Relaxed structures: ScBi2SbTe6

In a sheet of ScBi2SbTe6, one Bi atom in 4 (site 2 of 2) was replaced by Ga, Cd or Pb. All runs used one cell of 20 atoms, in which the atoms and the in-plane lattice relaxed.

A sheet of ScBi2SbTe6, relaxed in PBEsol (VASP):
20
Lattice="0 -8.4816 0 7.4196 4.2408 0 0 0 20.3955" pbc="T T F"
Te 4.722 -4.241 6.528
Te 4.722 0 6.528
Te 1.396 -6.361 6.67
Te 1.396 -2.12 6.67
Bi 6.187 -2.12 8.044
Bi 6.187 2.12 8.044
Sc 2.426 -4.241 8.325
Sc 2.426 0 8.325
Te 3.619 -6.361 10.082
Te 0.098 -4.241 10.146
Te 3.619 -2.12 10.082
Te 0.098 0 10.146
Sb 1.263 -6.361 12.11
Sb 1.263 -2.12 12.11
Bi 4.967 -4.241 12.186
Bi 4.967 0 12.186
Te 2.424 -4.241 13.853
Te 6.286 -2.12 13.872
Te 2.424 0 13.853
Te 6.286 2.12 13.872

A sheet of ScBi2SbTe6, relaxed in r2SCAN+rVV10 (VASP):
20
Lattice="0 -8.5498 0 7.4835 4.2749 0 0 0 20.3955" pbc="T T F"
Te 4.795 -4.275 6.503
Te 4.795 0 6.503
Te 1.375 -6.412 6.637
Te 1.375 -2.137 6.637
Bi 6.24 -2.137 8.036
Bi 6.24 2.137 8.036
Sc 2.449 -4.275 8.292
Sc 2.449 0 8.292
Te 3.638 -6.412 10.081
Te 3.638 -2.137 10.081
Te 0.106 -4.275 10.155
Te 0.106 0 10.155
Sb 1.275 -6.412 12.136
Sb 1.275 -2.137 12.136
Bi 5.01 -4.275 12.207
Bi 5.01 0 12.207
Te 2.462 -4.275 13.876
Te 6.325 -2.137 13.893
Te 2.462 0 13.876
Te 6.325 2.137 13.893

Ga substituting for Bi (site 2 of 2) in a sheet of ScBi2SbTe6, 1 in 4, relaxed in PBEsol (VASP):
20
Lattice="0 -8.4132 0 7.3388 4.2066 0 0 0 20.3955" pbc="T T F"
Te 4.638 -4.207 6.427
Te 4.601 0 6.481
Te 1.3 -6.31 6.64
Te 1.3 -2.103 6.64
Bi 6.032 -2.112 8.03
Bi 6.032 2.112 8.03
Sc 2.407 -4.207 8.252
Sc 2.349 0 8.322
Te 3.503 -6.248 10.035
Te 3.503 -2.166 10.035
Te 0.053 0 10.129
Te 7.039 0 10.402
Sb 1.288 -6.311 12.08
Sb 1.288 -2.102 12.08
Bi 4.896 -4.207 12.162
Ga 5.39 0 12.633
Te 2.86 0 13.536
Te 2.381 -4.207 13.853
Te 6.263 -2.152 13.933
Te 6.263 2.152 13.933

Ga substituting for Bi (site 2 of 2) in a sheet of ScBi2SbTe6, 1 in 4, relaxed in r2SCAN+rVV10 (VASP):
20
Lattice="0 -8.4763 0 7.4179 4.2381 0 0 0 20.3955" pbc="T T F"
Te 4.795 -4.238 6.362
Te 4.685 0 6.464
Te 1.276 -6.356 6.595
Te 1.276 -2.12 6.595
Bi 6.104 -2.121 8.034
Bi 6.104 2.121 8.034
Sc 2.512 -4.238 8.125
Sc 2.371 0 8.283
Te 3.498 -6.268 10.003
Te 3.498 -2.208 10.003
Te 0.063 0 10.13
Te 7.011 0 10.5
Sb 1.3 -6.348 12.102
Sb 1.3 -2.128 12.102
Bi 4.963 -4.238 12.182
Ga 5.441 0 12.74
Te 2.888 0 13.558
Te 2.434 -4.238 13.862
Te 6.329 -2.181 13.98
Te 6.329 2.181 13.98

Cd substituting for Bi (site 2 of 2) in a sheet of ScBi2SbTe6, 1 in 4, relaxed in PBEsol (VASP):
20
Lattice="0 -8.2287 0 7.4293 4.1144 0 0 0 20.3955" pbc="T T F"
Te 4.643 0 6.448
Te 4.611 -4.114 6.486
Te 1.325 -6.166 6.618
Te 1.325 -2.063 6.618
Bi 6.131 -2.049 8.04
Bi 6.131 2.049 8.04
Sc 2.417 0 8.316
Sc 2.396 -4.114 8.36
Te 3.633 -6.205 10.086
Te 3.633 -2.024 10.086
Te 0.053 -4.114 10.156
Te 0.11 0 10.154
Sb 1.3 -6.181 12.191
Bi 5.037 -4.114 12.231
Sb 1.3 -2.048 12.191
Cd 5.048 0 12.186
Te 2.605 0 13.789
Te 2.493 -4.114 13.932
Te 6.335 -2.008 13.853
Te 6.335 2.008 13.853

Cd substituting for Bi (site 2 of 2) in a sheet of ScBi2SbTe6, 1 in 4, relaxed in r2SCAN+rVV10 (VASP):
20
Lattice="0 -8.3707 0 7.4763 4.1853 0 0 0 20.3955" pbc="T T F"
Te 4.735 0 6.443
Te 4.708 -4.185 6.477
Te 1.33 -6.271 6.612
Te 1.33 -2.099 6.612
Bi 6.181 -2.083 8.034
Bi 6.181 2.083 8.034
Sc 2.429 -4.185 8.336
Sc 2.443 0 8.291
Te 3.649 -6.31 10.082
Te 3.649 -2.06 10.082
Te 0.061 -4.185 10.172
Te 0.12 0 10.179
Sb 1.284 -6.29 12.2
Bi 5.049 -4.185 12.246
Sb 1.284 -2.081 12.2
Cd 5.066 0 12.199
Te 2.592 0 13.789
Te 2.499 -4.185 13.933
Te 6.348 -2.057 13.856
Te 6.348 2.057 13.856

Pb substituting for Bi (site 2 of 2) in a sheet of ScBi2SbTe6, 1 in 4, relaxed in PBEsol (VASP):
20
Lattice="0 -8.4412 0 7.4302 4.2206 0 0 0 20.3955" pbc="T T F"
Te 4.748 -4.221 6.532
Te 4.732 0 6.529
Te 1.374 -6.345 6.646
Te 1.374 -2.096 6.646
Bi 6.2 -2.101 8.072
Bi 6.2 2.101 8.072
Sc 2.424 -4.221 8.287
Sc 2.431 0 8.312
Te 3.581 -6.311 10.041
Te 3.581 -2.13 10.041
Te 0.15 -4.221 10.127
Te 0.115 0 10.165
Pb 4.973 0 12.124
Sb 1.259 -6.349 12.171
Bi 4.99 -4.221 12.193
Sb 1.259 -2.092 12.171
Te 2.442 -4.221 13.877
Te 6.311 -2.131 13.878
Te 2.418 0 13.871
Te 6.311 2.131 13.878

Pb substituting for Bi (site 2 of 2) in a sheet of ScBi2SbTe6, 1 in 4, relaxed in r2SCAN+rVV10 (VASP):
20
Lattice="0 -8.5139 0 7.491 4.257 0 0 0 20.3955" pbc="T T F"
Te 4.813 -4.257 6.506
Te 4.804 0 6.5
Te 1.361 -6.397 6.618
Te 1.361 -2.117 6.618
Bi 6.25 -2.119 8.057
Bi 6.25 2.119 8.057
Sc 2.449 -4.257 8.267
Sc 2.458 0 8.283
Te 3.606 -6.368 10.037
Te 3.606 -2.146 10.037
Te 0.152 -4.257 10.132
Te 0.121 0 10.176
Pb 5.013 0 12.12
Sb 1.263 -6.408 12.206
Bi 5.033 -4.257 12.219
Sb 1.263 -2.106 12.206
Te 2.474 -4.257 13.904
Te 6.349 -2.15 13.899
Te 2.445 0 13.894
Te 6.349 2.15 13.899
